Relaxed structures: GeSi2O6

In GeSi2O6, every Ge atom was replaced by Sn or Hf. Each began in the structure of GeSi2O6, and the atoms and the lattice relaxed within its symmetry.

HfSi2O6 (C222), held on the lattice of GeSi2O6, relaxed in r2SCAN (VASP):
{"group": "C222", "cell": {"a": 5.119, "b": 9.025, "c": 5.658}, "sites": [["Hf", "2b", 0, 0.5, 0], ["O", "4h", 0, 0.2562, 0.5], ["O", "8l", 0.2448, 0.1052, 0.1789], ["Si", "4k", 0.25, 0.25, 0.3382]]}

HfSi2O6 (C222), held on the lattice of GeSi2O6, relaxed in PBEsol (GPAW):
{"group": "C222", "cell": {"a": 5.172, "b": 9.084, "c": 5.695}, "sites": [["Hf", "2b", 0, 0.5, 0], ["O", "4h", 0, 0.259, 0.5], ["O", "8l", 0.2425, 0.1045, 0.1775], ["Si", "4k", 0.25, 0.25, 0.3371]]}
